Relaxed structures: Pb3O4

The amount of Te in Pb3O4 was varied, by putting it in place of one Pb atom (site 1 of 2) in cells of 28 and 14 atoms. In each cell the atoms and the lattice relaxed.

Pb3O4 (Pbam), relaxed in r2SCAN+SOC:
{"group": "Pbam", "cell": {"a": 7.024, "b": 9.922, "c": 3.442}, "sites": [["O", "4g", 0.1507, 0.1901, 0], ["O", "4h", 0.1523, 0.9063, 0.5], ["Pb", "2a", 0, 0, 0], ["Pb", "4h", 0.0157, 0.3102, 0.5]]}

Te substituting for Pb (site 1 of 2) in Pb3O4 (Pbam), 8.33% Te, relaxed in HSE06:
{"group": "C2", "cell": {"a": 14.493, "b": 6.938, "c": 10.08, "beta": 90.88}, "sites": [["O", "4c", 0.066, 0.0302, 0.6901], ["O", "4c", 0.0754, 0.5154, 0.687], ["O", "4c", 0.0776, 0.2487, 0.4344], ["O", "4c", 0.0829, 0.7171, 0.3911], ["O", "4c", 0.174, 0.2449, 0.9106], ["O", "4c", 0.1777, 0.987, 0.1851], ["O", "4c", 0.1783, 0.7397, 0.9066], ["O", "4c", 0.181, 0.4914, 0.1822], ["Pb", "2b", 0, 0.5192, 0.5], ["Pb", "4c", 0.003, 0.7649, 0.7991], ["Pb", "4c", 0.0285, 0.273, 0.8222], ["Pb", "4c", 0.2326, 0.7342, 0.314], ["Pb", "4c", 0.2463, 0.2358, 0.2949], ["Pb", "4c", 0.2482, 0.9908, 0.0001], ["Te", "2b", 0, 0.0504, 0.5]]}

Te substituting for Pb (site 1 of 2) in Pb3O4 (Pbam), 8.33% Te, relaxed in PBEsol:
{"group": "C2", "cell": {"a": 13.645, "b": 6.927, "c": 9.995, "beta": 90.39}, "sites": [["O", "4c", 0.0709, 0.0173, 0.6939], ["O", "4c", 0.0736, 0.5048, 0.6943], ["O", "4c", 0.0821, 0.2426, 0.428], ["O", "4c", 0.0891, 0.73, 0.4034], ["O", "4c", 0.1667, 0.2484, 0.9126], ["O", "4c", 0.1687, 0.7471, 0.9109], ["O", "4c", 0.1772, 0.9951, 0.1928], ["O", "4c", 0.1778, 0.4984, 0.1901], ["Pb", "2b", 0, 0.5137, 0.5], ["Pb", "4c", 0.0054, 0.2598, 0.819], ["Pb", "4c", 0.0117, 0.7573, 0.194], ["Pb", "4c", 0.2416, 0.7445, 0.697], ["Pb", "4c", 0.2469, 0.2426, 0.6849], ["Pb", "4c", 0.2494, 0.997, 0.0004], ["Te", "2b", 0, 0.032, 0.5]]}

Te substituting for Pb (site 1 of 2) in Pb3O4 (Pbam), 8.33% Te, relaxed in r2SCAN:
{"group": "C2", "cell": {"a": 14.019, "b": 6.949, "c": 10.051, "beta": 90.83}, "sites": [["O", "4c", 0.0669, 0.0247, 0.6935], ["O", "4c", 0.074, 0.5098, 0.6922], ["O", "4c", 0.0808, 0.2447, 0.4333], ["O", "4c", 0.088, 0.7201, 0.397], ["O", "4c", 0.1693, 0.2471, 0.9121], ["O", "4c", 0.1725, 0.7435, 0.9088], ["O", "4c", 0.1784, 0.9909, 0.1905], ["O", "4c", 0.1806, 0.4955, 0.1868], ["Pb", "2b", 0, 0.5175, 0.5], ["Pb", "4c", 0.0062, 0.7616, 0.1966], ["Pb", "4c", 0.0159, 0.2674, 0.8219], ["Pb", "4c", 0.2449, 0.738, 0.3158], ["Pb", "4c", 0.2461, 0.7401, 0.7003], ["Pb", "4c", 0.2487, 0.9942, 0.0004], ["Te", "2b", 0, 0.0432, 0.5]]}

Te substituting for Pb (site 1 of 2) in Pb3O4 (Pbam), 8.33% Te, relaxed in r2SCAN+SOC:
{"group": "C2", "cell": {"a": 14.182, "b": 6.933, "c": 10.034, "beta": 90.83}, "sites": [["O", "4c", 0.0665, 0.0255, 0.6937], ["O", "4c", 0.0744, 0.5116, 0.6916], ["O", "4c", 0.08, 0.2457, 0.4337], ["O", "4c", 0.086, 0.72, 0.3945], ["O", "4c", 0.1707, 0.2466, 0.9115], ["O", "4c", 0.1743, 0.7425, 0.9077], ["O", "4c", 0.1782, 0.99, 0.1902], ["O", "4c", 0.1808, 0.4944, 0.1865], ["Pb", "2b", 0, 0.5176, 0.5], ["Pb", "4c", 0.0031, 0.7622, 0.1966], ["Pb", "4c", 0.02, 0.2687, 0.8231], ["Pb", "4c", 0.2405, 0.737, 0.3167], ["Pb", "4c", 0.2484, 0.9933, 0.0003], ["Pb", "4c", 0.2487, 0.7391, 0.7008], ["Te", "2b", 0, 0.0447, 0.5]]}

Te substituting for Pb (site 1 of 2) in Pb3O4 (Pbam), 16.7% Te, relaxed in HSE06:
14
Lattice="0 0 3.5554 7.1465 -0.0865 0 -0.132 9.9528 0" pbc="T T T"
O 1.07 1.883 0.225
O 5.915 7.999 0.225
Te 7.132 -0.079 0.258
O 5.951 0.795 1.449
O 1.035 9.087 1.449
Pb 3.729 1.897 1.697
Pb 3.256 7.985 1.697
O 2.45 4.016 1.778
O 4.535 5.866 1.778
Pb 0.285 3.099 1.963
Pb 6.701 6.783 1.963
O 4.546 3.123 3.524
Pb 3.493 4.941 3.537
O 2.439 6.76 3.524

Te substituting for Pb (site 1 of 2) in Pb3O4 (Pbam), 16.7% Te, relaxed in PBEsol:
14
Lattice="0 0 3.5281 6.7704 -0.0615 0 -0.0887 9.9597 0" pbc="T T T"
Te 6.757 -0.054 0.23
O 0.969 1.952 0.17
O 5.685 7.962 0.17
O 5.541 0.769 1.491
O 1.113 9.145 1.491
Pb 3.28 1.886 1.704
Pb 3.375 8.028 1.704
O 2.211 4.085 1.77
O 4.444 5.829 1.77
Pb 6.735 3.061 1.906
Pb 6.69 6.792 1.906
O 4.321 3.06 3.519
Pb 3.327 4.957 3.522
O 2.333 6.854 3.519

Te substituting for Pb (site 1 of 2) in Pb3O4 (Pbam), 16.7% Te, relaxed in r2SCAN:
14
Lattice="0 0 3.5568 6.9326 -0.0915 0 -0.135 9.9656 0" pbc="T T T"
Te 6.919 -0.084 0.237
O 0.997 1.937 0.202
O 5.772 7.953 0.202
O 5.698 0.746 1.441
O 1.072 9.144 1.441
Pb 3.461 1.874 1.714
Pb 3.309 8.016 1.714
O 2.296 4.051 1.792
O 4.474 5.839 1.792
Pb 0.099 3.125 1.947
Pb 6.671 6.765 1.947
O 4.393 3.073 3.547
O 2.377 6.816 3.547
Pb 3.385 4.945 3.554

Te substituting for Pb (site 1 of 2) in Pb3O4 (Pbam), 16.7% Te, relaxed in r2SCAN+SOC:
14
Lattice="0 0 3.5478 7.0114 -0.0825 0 -0.1242 9.94 0" pbc="T T T"
Te 6.997 -0.075 0.238
O 1.018 1.931 0.204
O 5.841 7.942 0.204
O 5.786 0.765 1.444
O 1.073 9.108 1.444
Pb 3.562 1.867 1.708
Pb 3.296 8.006 1.708
O 2.353 4.033 1.784
O 4.506 5.84 1.784
Pb 0.167 3.129 1.944
Pb 6.692 6.744 1.944
O 4.451 3.073 3.533
Pb 3.429 4.937 3.542
O 2.408 6.8 3.533
